Relaxed structures: NbWO4

One point defect at a time was put into NbWO4: Nb vacancy; W-on-Nb antisite; W vacancy. The perfect cell has 36 atoms. Its lattice was held, and the atoms relaxed.

A neutral Nb vacancy in NbWO4 (I41md), 36-atom cell, relaxed in r2SCAN:
35
Lattice="0 6.9264 0 6.9264 0 0 -3.4632 -3.4632 -8.5782" pbc="T T T"
W 0 0 -8.464
O 0 -1.562 -7.214
O 0 1.562 -7.214
O 3.463 -2.21 -7.116
O 3.463 2.21 -7.116
W 0 3.463 -6.997
Nb 0 0 -5.867
O -2.013 0 -5.654
O 2.013 0 -5.654
O -1.521 3.463 -5.679
O 1.521 3.463 -5.679
W 3.463 3.463 -5.686
W 3.463 0 -4.592
O 0 -1.4 -4.271
O 0 1.4 -4.271
Nb 0 3.463 -4.337
O 3.463 1.904 -4.248
O 3.463 5.023 -4.248
O 2.053 0 -2.852
O 4.874 0 -2.852
Nb 3.463 3.463 -2.934
W 0 0 -2.781
O 1.386 3.463 -2.812
O 5.54 3.463 -2.812
O 0 1.555 -1.521
O 0 5.371 -1.521
Nb 3.463 0 -1.407
O 3.463 2.035 -1.392
O 3.463 4.891 -1.392
W 0 3.463 -1.178
Nb 0 0 -0.054
O 1.506 3.463 -0.103
O 5.42 3.463 -0.103
O 2.057 0 -0.006
O 4.869 0 -0.006

A neutral Nb vacancy in NbWO4 (I41md), 36-atom cell, relaxed in PBEsol:
35
Lattice="0 6.9096 0 6.9096 0 0 -3.4548 -3.4548 -8.5446" pbc="T T T"
W 0 0 -8.448
O 0 -1.548 -7.203
O 0 1.548 -7.203
O 3.455 -2.198 -7.073
O 3.455 2.198 -7.073
W 0 3.455 -7.024
Nb 0 0 -5.827
O -1.502 3.455 -5.681
O 1.502 3.455 -5.681
O -1.997 0 -5.612
O 1.997 0 -5.612
W 3.455 3.455 -5.637
W 3.455 0 -4.537
O 0 -1.406 -4.255
O 0 1.406 -4.255
Nb 0 3.455 -4.32
O 3.455 1.915 -4.212
O 3.455 4.995 -4.212
O 2.041 0 -2.851
O 4.869 0 -2.851
Nb 3.455 3.455 -2.902
W 0 0 -2.784
O 1.374 3.455 -2.808
O 5.536 3.455 -2.808
O 0 1.533 -1.52
O 0 5.376 -1.52
Nb 3.455 0 -1.367
O 3.455 2.021 -1.392
O 3.455 4.889 -1.392
W 0 3.455 -1.192
O 1.51 3.455 -0.117
O 5.4 3.455 -0.117
Nb 0 0 -0.018
O 2.022 0 -0.008
O 4.888 0 -0.008

A neutral W-on-Nb antisite in NbWO4 (I41md), 36-atom cell, relaxed in r2SCAN:
36
Lattice="0 6.9264 0 6.9264 0 0 -3.4632 -3.4632 -8.5782" pbc="T T T"
O -1.403 3.463 -8.562
O 1.403 3.463 -8.562
O -1.927 0 -8.547
O 1.927 0 -8.547
W 0 0 -8.441
W 3.463 0 -7.263
O 0 -1.547 -7.194
O 0 1.547 -7.194
O 3.463 -2.014 -7.148
O 3.463 2.014 -7.148
W 0 3.463 -7.011
O -2.084 0 -5.765
Nb 0 0 -5.821
O 2.084 0 -5.765
O -1.539 3.463 -5.762
O 1.539 3.463 -5.762
W 3.463 3.463 -5.593
Nb 0 3.463 -4.365
O 0 -1.407 -4.275
O 0 1.407 -4.275
O 3.463 1.923 -4.342
O 3.463 5.004 -4.342
W 3.463 0 -4.168
Nb 3.463 3.463 -2.951
O 1.923 0 -2.92
O 5.004 0 -2.92
O 1.402 3.463 -2.811
O 5.524 3.463 -2.811
W 0 0 -2.718
Nb 3.463 0 -1.519
O 0 1.538 -1.45
O 0 5.388 -1.45
O 3.463 2.058 -1.414
O 3.463 4.869 -1.414
W 0 3.463 -1.249
Nb 0 0 -0.088

A neutral W-on-Nb antisite in NbWO4 (I41md), 36-atom cell, relaxed in PBEsol:
36
Lattice="0 6.9096 0 6.9096 0 0 -3.4548 -3.4548 -8.5446" pbc="T T T"
O -1.929 0 -8.514
O 1.929 0 -8.514
O -1.405 3.455 -8.526
O 1.405 3.455 -8.526
W 0 0 -8.42
O 0 -1.535 -7.173
W 3.455 0 -7.22
O 0 1.535 -7.173
O 3.455 -2.004 -7.116
O 3.455 2.004 -7.116
W 0 3.455 -6.991
Nb 0 0 -5.782
O -2.072 0 -5.738
O 2.072 0 -5.738
O -1.529 3.455 -5.746
O 1.529 3.455 -5.746
W 3.455 3.455 -5.583
O 0 -1.407 -4.253
O 0 1.407 -4.253
O 3.455 1.924 -4.333
Nb 0 3.455 -4.339
O 3.455 4.986 -4.333
W 3.455 0 -4.156
O 1.924 0 -2.914
O 4.986 0 -2.914
Nb 3.455 3.455 -2.932
O 1.402 3.455 -2.795
O 5.507 3.455 -2.795
W 0 0 -2.711
Nb 3.455 0 -1.501
O 0 1.531 -1.449
O 3.455 2.049 -1.408
O 3.455 4.86 -1.408
O 0 5.379 -1.449
W 0 3.455 -1.254
Nb 0 0 -0.072

A neutral W vacancy in NbWO4 (I41md), 36-atom cell, relaxed in r2SCAN:
35
Lattice="0 6.9264 0 6.9264 0 0 -3.4632 -3.4632 -8.5782" pbc="T T T"
W 0 0 -8.501
Nb 3.463 0 -7.222
O 3.463 -2.049 -7.115
O 0 -1.252 -7.137
O 0 1.252 -7.137
O 3.463 2.049 -7.115
O -2.051 0 -5.679
O 2.051 0 -5.679
Nb 0 0 -5.605
O -1.538 3.463 -5.582
O 1.538 3.463 -5.582
W 3.463 3.463 -5.612
Nb 0 3.463 -4.499
O 3.463 1.924 -4.335
O 3.463 5.002 -4.335
O 0 -1.479 -4.231
W 3.463 0 -4.16
O 0 1.479 -4.231
O 1.902 0 -2.961
O 5.024 0 -2.961
Nb 3.463 3.463 -2.979
O 1.389 3.463 -2.852
O 5.538 3.463 -2.852
W 0 0 -2.764
O 0 1.521 -1.46
O 0 5.405 -1.46
Nb 3.463 0 -1.37
O 3.463 2.08 -1.435
O 3.463 4.847 -1.435
W 0 3.463 -1.32
O 1.944 0 -0.204
O 4.982 0 -0.204
O 1.538 3.463 -0.094
O 5.389 3.463 -0.094
Nb 0 0 -0.03

A neutral W vacancy in NbWO4 (I41md), 36-atom cell, relaxed in PBEsol:
35
Lattice="0 6.9096 0 6.9096 0 0 -3.4548 -3.4548 -8.5446" pbc="T T T"
W 0 0 -8.462
Nb 3.455 0 -7.19
O 3.455 -2.02 -7.101
O 0 -1.255 -7.107
O 0 1.255 -7.107
O 3.455 2.02 -7.101
O -2.037 0 -5.645
Nb 0 0 -5.557
O 2.037 0 -5.645
O -1.54 3.455 -5.58
O 1.54 3.455 -5.58
W 3.455 3.455 -5.63
Nb 0 3.455 -4.498
O 3.455 1.935 -4.328
O 3.455 4.974 -4.328
O 0 -1.503 -4.176
W 3.455 0 -4.188
O 0 1.503 -4.176
O 1.935 0 -2.958
O 4.974 0 -2.958
Nb 3.455 3.455 -2.956
W 0 0 -2.803
O 1.399 3.455 -2.833
O 5.51 3.455 -2.833
O 0 1.498 -1.436
O 3.455 2.058 -1.439
O 3.455 4.852 -1.439
O 0 5.411 -1.436
Nb 3.455 0 -1.309
W 0 3.455 -1.349
O 1.953 0 -0.172
O 4.957 0 -0.172
O 1.526 3.455 -0.107
O 5.384 3.455 -0.107
Nb 0 0 -0.012
